Trigonal CsKYInCl6 from first principles

This crystal was derived from Cs2ScInCl6 (R-3) by replacing 50% of the Cs by K in an ordered pattern, then replacing Sc by Y.

How was it computed?
We optimised the atoms and lattice with plane-wave r2SCAN in our DFT code, keeping the symmetry. We then ran the hybrid HSE06 (our DFT code) on the result. For comparison we relaxed it with PBEsol (our DFT code).

Computing times, on virtual CPUs of a shared AMD EPYC server
Method | k-points | One run
r2SCAN (our DFT code) | 5×5×5 | 1.9 min on 1 CPU
PBEsol (our DFT code) | 5×5×5 | 58 s on 1 CPU
r2SCAN+D3(BJ) (our DFT code) | 5×5×5 | 60 s on 1 CPU
PBE0 (VASP) | 3×3×3 | not given
HSE06 (our DFT code) | 3×3×3 | 55 s on 2 CPUs
One run is the wall time to compute the 10-atom cell from scratch, at fixed geometry with those k-points, plus any analysis of its bands, orbitals and charges, which differs between methods.

Where are the atoms?
The crystal is trigonal (R3). Its primitive cell in POSCAR format:
CsKYInCl6
1.0
4.0198 2.3208 6.1177
-4.0198 2.3208 6.1177
0 -4.6416 6.1177
Cl Y In K Cs
6 1 1 1 1
Direct
0.7974 0.1572 0.3082
0.2081 0.8825 0.6685
0.3082 0.7974 0.1572
0.6685 0.2081 0.8825
0.1572 0.3082 0.7974
0.8825 0.6685 0.2081
0.0002 0.0002 0.0002
0.5032 0.5032 0.5032
0.2247 0.2247 0.2247
0.7501 0.7501 0.7501

Cs has 3 Cl at 3.43 Å; K has 6 Cl at 3.22 to 3.28 Å; Y has 6 Cl at 2.64 to 2.65 Å.

What does the calculation predict?
Property | r2SCAN | HSE06 | PBEsol
Band gap (eV) | 3.78 | 4.36 | 3.32
Formation energy (eV/atom) | −2.185 | n/a | −1.945
Volume per atom (Å³) | 34.24 | n/a | 33.14
Mean static permittivity | 11.0 | n/a | 11.5
Bulk modulus (GPa) | n/a | n/a | 16
Harmonic-mean electron mass (m_e) | 1.075 | n/a | 1.024

In r2SCAN the valence edge is mainly In s and Cl p; the conduction edge is mainly In p and Y d. TASK in the program GPAW has no result, as it didn't converge within the allowed steps.

What is known of its stability?
At 0 K, r2SCAN finds no imaginary vibration at the zone centre.